Relaxed structures: Cu2InScO4

The Sc and In atoms of Cu2InScO4 were arranged in different patterns on the sites that they share. All patterns used one cell of 24 atoms with 6 of these sites, and the atoms and the lattice relaxed.

Cu2InScO4 (P-3m1), relaxed in PBEsol (CP2K):
{"group": "P-3m1", "cell": {"a": 3.267, "c": 11.506}, "sites": [["Cu", "2d", "1/3", "2/3", 0.7442], ["In", "1a", 0, 0, 0], ["O", "2d", "1/3", "2/3", 0.5855], ["O", "2d", "1/3", "2/3", 0.9046], ["Sc", "1b", 0, 0, 0.5]]}

Cu2InScO4 (P-31m), relaxed in PBEsol (CP2K):
{"group": "P-31m", "cell": {"a": 5.669, "c": 11.505}, "sites": [["Cu", "6k", 0, 0.3361, 0.252], ["In", "1b", 0, 0, 0.5], ["In", "2c", "1/3", "2/3", 0], ["O", "6k", 0, 0.3237, 0.0923], ["O", "6k", 0, 0.3435, 0.4113], ["Sc", "1a", 0, 0, 0], ["Sc", "2d", "1/3", "2/3", 0.5]]}

Cu2InScO4 (P312), relaxed in PBE (Quantum ESPRESSO):
{"group": "P312", "cell": {"a": 5.709, "c": 11.552}, "sites": [["Cu", "6l", 0.0043, 0.3278, 0.2517], ["In", "1c", "1/3", "2/3", 0], ["In", "1e", "2/3", "1/3", 0], ["In", "1f", "2/3", "1/3", 0.5], ["O", "6l", 0, 0.3252, 0.0918], ["O", "6l", 0.0085, 0.3334, 0.411], ["Sc", "1a", 0, 0, 0], ["Sc", "1b", 0, 0, 0.5], ["Sc", "1d", "1/3", "2/3", 0.5]]}

Cu2InScO4 (P312), relaxed in PBEsol (CP2K):
{"group": "P312", "cell": {"a": 5.672, "c": 11.501}, "sites": [["Cu", "6l", 0.0054, 0.3262, 0.252], ["In", "1c", "1/3", "2/3", 0], ["In", "1e", "2/3", "1/3", 0], ["In", "1f", "2/3", "1/3", 0.5], ["O", "6l", 0, 0.3236, 0.0921], ["O", "6l", 0.0102, 0.3334, 0.4114], ["Sc", "1a", 0, 0, 0], ["Sc", "1b", 0, 0, 0.5], ["Sc", "1d", "1/3", "2/3", 0.5]]}
